Relaxed structures: LaPd2Sb2

Films of LaPd2Sb2 with (100) faces were cut to different thicknesses. Each has the bulk's composition, and bare surfaces. Indices refer to the conventional cell of the ordered crystal (P4/nmm). The in-plane lattice was held at the bulk's, and all atoms relaxed.

LaPd2Sb2 (P4/nmm), relaxed in PBE (VASP):
{"group": "P4/nmm", "origin": 2, "cell": {"a": 4.712, "c": 10.497}, "sites": [["La", "2c", 0.25, 0.25, 0.2414], ["Pd", "2a", 0.25, 0.75, 0], ["Pd", "2c", 0.25, 0.25, 0.6246], ["Sb", "2b", 0.25, 0.75, 0.5], ["Sb", "2c", 0.25, 0.25, 0.8733]]}

The (100) surface of LaPd2Sb2 (P4/nmm), 4.7 Å film, relaxed in PBE (VASP):
10
Lattice="4.7115 0 0 0 10.4971 0 0 0 15.3555" pbc="T T F"
Sb 0 5.354 6.116
Sb 2.356 1.426 6.278
Pd 2.356 4.12 6.674
Pd 0 0.307 6.981
La 2.356 7.61 7.004
La 0 2.887 8.352
Pd 2.356 10.19 8.374
Pd 0 6.377 8.682
Sb 0 9.071 9.077
Sb 2.356 5.144 9.24

The (100) surface of LaPd2Sb2 (P4/nmm), 7.1 Å film, relaxed in PBE (VASP):
15
Lattice="4.7115 0 0 0 10.4971 0 0 0 17.7111" pbc="T T F"
Sb 0 5.429 6.167
Sb 2.356 1.378 6.429
Pd 2.356 4.06 6.503
La 2.356 7.747 6.767
Pd 0 0.191 6.899
La 0 2.581 8.856
Sb 2.356 5.107 8.856
Pd 0 6.256 8.856
Sb 0 8.949 8.856
Pd 2.356 10.464 8.856
Pd 0 0.191 10.812
La 2.356 7.747 10.944
Pd 2.356 4.06 11.208
Sb 2.356 1.378 11.282
Sb 0 5.429 11.544

The (100) surface of LaPd2Sb2 (P4/nmm), 9.4 Å film, relaxed in PBE (VASP):
20
Lattice="4.7115 0 0 0 10.4971 0 0 0 20.0666" pbc="T T F"
Sb 0 5.379 6.184
Sb 2.356 1.336 6.28
Pd 2.356 4.018 6.575
Pd 0 0.168 6.88
La 2.356 7.857 6.894
La 0 2.625 8.647
Pd 2.356 10.415 8.593
Pd 0 6.51 8.713
Sb 2.356 5.217 8.889
Sb 0 9.149 9.12
Sb 2.356 1.348 10.946
Sb 0 5.28 11.178
Pd 2.356 3.987 11.354
La 2.356 7.873 11.42
Pd 0 0.082 11.474
La 0 2.64 13.173
Pd 2.356 10.329 13.186
Pd 0 6.479 13.492
Sb 0 9.162 13.787
Sb 2.356 5.118 13.883
